Monoclinic CsRbCdMg2O4 from first principles

This crystal was derived from Rb2CdZn2O4 (C2/m) by replacing 50% of the Rb by Cs in an ordered pattern, then replacing Zn by Mg.

The geometry is from r2SCAN (our DFT code, 500 eV cutoff) under symmetry constraints. Single-point runs followed with the hybrid HSE06 (our DFT code). Values from PBEsol (our DFT code) follow a separate relaxation.

Computing times, on virtual CPUs of a shared AMD EPYC server
Method | k-points | One run
r2SCAN (our DFT code) | 7×4×7 | 98 s on 1 CPU
PBEsol (our DFT code) | 7×4×7 | 65 s on 1 CPU
mTASK (VASP) | 7×4×7 | not given
HSE06 (our DFT code) | 4×2×4 | 52 s on 1 CPU
DD-RSH-CAM (our DFT code) | 4×2×4 | 91 s on 1 CPU
One run is the wall time to compute the 9-atom cell from scratch, at fixed geometry with those k-points, plus any analysis of its bands, orbitals and charges, which differs between methods. One run of DD-RSH-CAM (our DFT code) leaves out the run for its permittivity.

The crystal is monoclinic (Cm). Its primitive cell in extended XYZ format, in Å:
9
Lattice="0 3.472 0 -1.8267 0 6.32 6.9654 -1.736 0.0092" pbc="T T T"
O 2.696 0 0.881
O 2.479 1.736 5.442
O 6.065 0 1.25
O -0.975 1.736 5.115
Mg 4.537 0 0.041
Mg 0.594 1.736 6.294
Cs 0.827 0 3.276
Rb 4.377 1.736 3.032
Cd 5.094 1.736 6.316

At 0 K, r2SCAN finds no imaginary vibration at the zone centre, though PBEsol finds almost no stiffness against one strain.

Property | Method and value
Band gap (eV) | r2SCAN gives 2.25, HSE06 gives 3.04, PBEsol gives 1.71
Formation energy (eV/atom) | r2SCAN gives −1.909, PBEsol gives −1.757
Volume per atom (Å³) | r2SCAN gives 16.99, PBEsol gives 16.72
Mean static permittivity | r2SCAN gives 12.5, PBEsol gives 14.1
Harmonic-mean electron mass (m_e) | r2SCAN gives 0.363, PBEsol gives 0.336
Mean electronic permittivity | r2SCAN gives 3.42, PBEsol gives 3.79

In r2SCAN the gap is nearly direct; the valence edge is mainly O p. The hybrid DD-RSH-CAM in our DFT code disagrees on the band gap, giving 4.60 eV. mTASK in the program VASP disagrees on the harmonic-mean electron mass, giving 0.484 m_e.